Triclinic Sn2PbGe3Te6 from first principles

This crystal was built from SnGe2Te3 (Cm; itself made from GeTe by substitution) by replacing 25% of the Ge by Pb in an ordered pattern.

PBEsol: plane-wave DFT (our DFT code), gave the structure
G0W0@PBEsol: many-body GW (VASP), at the PBEsol geometry
SevenNet-l3i5: machine-learned potential, relaxed for itself

Computing times, on virtual CPUs of a shared AMD EPYC server
Method | k-points | One run
PBEsol (our DFT code) | 4×4×4 | 2.3 min on 1 CPU
r2SCAN (our DFT code) | 4×4×4 | 63 s on 2 CPUs
TASK (GPAW) | 4×4×4 | not given
HSEsol (VASP) | 2×2×2 | not given
HSE06 (our DFT code) | 2×2×2 | 95 s on 1 CPU
G0W0@PBEsol (VASP) | 2×2×2 | not given
evGW0@r2SCAN (VASP) | 2×2×2 | not given
SevenNet-l3i5 | n/a | under 1 s on 1 CPU
One run is the wall time to compute the 12-atom cell from scratch, at fixed geometry with those k-points, plus any analysis of its bands, orbitals and charges, which differs between methods. Semilocal runs correct the energies, forces and stresses of HSE06 (our DFT code) for a coarse k-mesh, and a single run's time leaves them out.

The G0W0@PBEsol gap is rough, as its basis and k-mesh aren't fully converged. Spin-orbit coupling is left out of the properties listed below, though the crystal holds Pb and Te.

The crystal is triclinic (P1). Its primitive cell in extended XYZ format, in Å:
12
Lattice="7.5568 0.0483 0.0216 -1.3133 -6.5419 -3.5759 -1.2297 6.4979 -3.5275" pbc="T T T"
Pb 0.06 4.412 -3.615
Ge 3.821 -2.03 -3.635
Ge 0.101 -4.323 -3.621
Ge 3.898 2.246 -3.542
Sn 5.062 -0.009 -0.088
Sn 0.008 0.04 -3.652
Te 1.251 -2.365 -5.366
Te 6.155 -2.341 -1.999
Te 1.183 2.137 -5.554
Te 6.162 2.203 -1.856
Te 4.895 0.042 -5.337
Te 2.531 0.055 -2.004

Band gap (eV): PBEsol gives 0.28, G0W0@PBEsol gives 0.39
Formation energy (eV/atom): PBEsol gives −0.188, SevenNet-l3i5 gives −0.203
Volume per atom (Å³): PBEsol gives 29.13, SevenNet-l3i5 gives 31.25
Bulk modulus (GPa): PBEsol gives 39, SevenNet-l3i5 gives 31

The self-consistent evGW0@r2SCAN in the program VASP gives a band gap of 0.35 eV. The hybrid HSE06 in our DFT code disagrees on the band gap, giving 0.76 eV. TASK in the program GPAW disagrees on the band gap, giving 0.64 eV.

The polar vibrations of monochalcogenides of Ge, Sn or Pb are sensitive to the pseudopotential, the basis and, with a narrow gap or none, the k-mesh. Under one functional, two programs can differ on them by tens of cm⁻¹, and even on whether the cell is stable, so a difference between methods needn't come from the functional. At 0 K, PBEsol finds no imaginary vibration at the zone centre. Its PBEsol energy of mixing from SnGe2Te3 and SnPb2Te3 in the Cm structure is +9 meV/atom.